Relaxed structures: TaW3

Superlattices of TaW3 and TaMo3 were built with (100) interfaces. Each has n planes of W and then n of Mo, and n was varied. Each stands free: its atoms and lattice relaxed, so the two kinds of layer share one in-plane lattice. The two pure crystals are given unstrained, in the same structure.

Ta2Mo3W3 (Pmmm), 1 + 1 superlattice, relaxed in PBEsol (Quantum ESPRESSO):
{"group": "Pmmm", "cell": {"a": 3.167, "b": 4.484, "c": 8.97}, "sites": [["Mo", "1c", 0, 0, 0.5], ["Mo", "2r", 0, 0.5, 0.2474], ["Ta", "1a", 0, 0, 0], ["Ta", "1h", 0.5, 0.5, 0.5], ["W", "1f", 0.5, 0.5, 0], ["W", "2s", 0.5, 0, 0.2539]]}

Ta2Mo3W3 (Pmmn), 2 + 2 superlattice, relaxed in PBEsol (Quantum ESPRESSO):
{"group": "Pmmn", "origin": 2, "cell": {"a": 4.479, "b": 8.967, "c": 6.343}, "sites": [["Mo", "2b", 0.25, 0.75, 0.1248], ["Mo", "4e", 0.25, 0.5033, 0.8754], ["Ta", "2a", 0.25, 0.25, 0.1231], ["Ta", "2a", 0.25, 0.25, 0.6267], ["W", "2b", 0.25, 0.75, 0.6253], ["W", "4e", 0.25, 0.5031, 0.3744]]}
